Relaxed structures: TiPt3

In TiPt3, one Ti atom in 8 (site 2 of 2) was replaced by V or Hf. All runs used one cell of 32 atoms, in which the atoms and the lattice relaxed.

TiPt3 (P63/mmc), relaxed in HISS:
{"group": "P6_3/mmc", "cell": {"a": 5.521, "c": 8.968}, "sites": [["Pt", "6g", 0, 0.5, 0], ["Pt", "6h", 0.1669, 0.3337, 0.75], ["Ti", "2a", 0, 0, 0], ["Ti", "2c", "1/3", "2/3", 0.25]]}

V substituting for Ti (site 2 of 2) in TiPt3 (P63/mmc), 1 in 8, spin-polarized, relaxed in r2SCAN:
{"group": "P-6m2", "cell": {"a": 5.548, "c": 18.066}, "sites": [["Pt", "3j", 0.0008, 0.5004, 0], ["Pt", "3k", 0.0006, 0.5003, 0.5], ["Pt", "6n", 0.1665, 0.3331, 0.1254], ["Pt", "6n", 0.1666, 0.3332, 0.3751], ["Pt", "6n", 0.3329, 0.1665, 0.2502], ["Ti", "1b", 0, 0, 0.5], ["Ti", "2h", "1/3", "2/3", 0.2484], ["Ti", "2i", "2/3", "1/3", 0.1242], ["Ti", "2i", "2/3", "1/3", 0.3748], ["V", "1a", 0, 0, 0]]}

V substituting for Ti (site 2 of 2) in TiPt3 (P63/mmc), 1 in 8, spin-polarized, relaxed in PBEsol:
{"group": "P-6m2", "cell": {"a": 5.515, "c": 17.964}, "sites": [["Pt", "3j", 0.0008, 0.5004, 0], ["Pt", "3k", 0.0007, 0.5003, 0.5], ["Pt", "6n", 0.1663, 0.3326, 0.1246], ["Pt", "6n", 0.1666, 0.3332, 0.3749], ["Pt", "6n", 0.3327, 0.1663, 0.2498], ["Ti", "1b", 0, 0, 0.5], ["Ti", "2h", "1/3", "2/3", 0.249], ["Ti", "2i", "2/3", "1/3", 0.1246], ["Ti", "2i", "2/3", "1/3", 0.3748], ["V", "1a", 0, 0, 0]]}

Hf substituting for Ti (site 2 of 2) in TiPt3 (P63/mmc), 1 in 8, relaxed in r2SCAN:
{"group": "P-6m2", "cell": {"a": 5.568, "c": 18.122}, "sites": [["Hf", "1a", 0, 0, 0], ["Pt", "3j", 0.0007, 0.5004, 0], ["Pt", "3k", 0.0001, 0.5001, 0.5], ["Pt", "6n", 0.1666, 0.3333, 0.3756], ["Pt", "6n", 0.1681, 0.3362, 0.1275], ["Pt", "6n", 0.3335, 0.1668, 0.2512], ["Ti", "1b", 0, 0, 0.5], ["Ti", "2h", "1/3", "2/3", 0.2515], ["Ti", "2i", "2/3", "1/3", 0.1257], ["Ti", "2i", "2/3", "1/3", 0.3754]]}

Hf substituting for Ti (site 2 of 2) in TiPt3 (P63/mmc), 1 in 8, relaxed in PBEsol:
{"group": "P-6m2", "cell": {"a": 5.538, "c": 18.025}, "sites": [["Hf", "1a", 0, 0, 0], ["Pt", "3j", 0.0009, 0.5005, 0], ["Pt", "3k", 0.0004, 0.5002, 0.5], ["Pt", "6n", 0.1666, 0.3333, 0.3756], ["Pt", "6n", 0.1681, 0.3362, 0.1275], ["Pt", "6n", 0.3332, 0.1666, 0.2512], ["Ti", "1b", 0, 0, 0.5], ["Ti", "2h", "1/3", "2/3", 0.2515], ["Ti", "2i", "2/3", "1/3", 0.1257], ["Ti", "2i", "2/3", "1/3", 0.3755]]}

Hf substituting for Ti (site 2 of 2) in TiPt3 (P63/mmc), 1 in 8, relaxed in HSE06:
{"group": "P-6m2", "cell": {"a": 5.555, "c": 18.047}, "sites": [["Hf", "1a", 0, 0, 0], ["Pt", "3j", 0.0011, 0.5006, 0], ["Pt", "3k", 0.0002, 0.5001, 0.5], ["Pt", "6n", 0.1666, 0.3333, 0.3757], ["Pt", "6n", 0.1681, 0.3363, 0.1276], ["Pt", "6n", 0.3334, 0.1667, 0.2513], ["Ti", "1b", 0, 0, 0.5], ["Ti", "2h", "1/3", "2/3", 0.2515], ["Ti", "2i", "2/3", "1/3", 0.126], ["Ti", "2i", "2/3", "1/3", 0.3755]]}

Hf substituting for Ti (site 2 of 2) in TiPt3 (P63/mmc), 1 in 8, relaxed in HISS:
{"group": "P-6m2", "cell": {"a": 5.539, "c": 17.987}, "sites": [["Hf", "1a", 0, 0, 0], ["Pt", "3j", 0.0012, 0.5006, 0], ["Pt", "3k", 0.0002, 0.5001, 0.5], ["Pt", "6n", 0.1667, 0.3333, 0.3757], ["Pt", "6n", 0.1681, 0.3362, 0.1276], ["Pt", "6n", 0.3334, 0.1667, 0.2513], ["Ti", "1b", 0, 0, 0.5], ["Ti", "2h", "1/3", "2/3", 0.2515], ["Ti", "2i", "2/3", "1/3", 0.126], ["Ti", "2i", "2/3", "1/3", 0.3755]]}
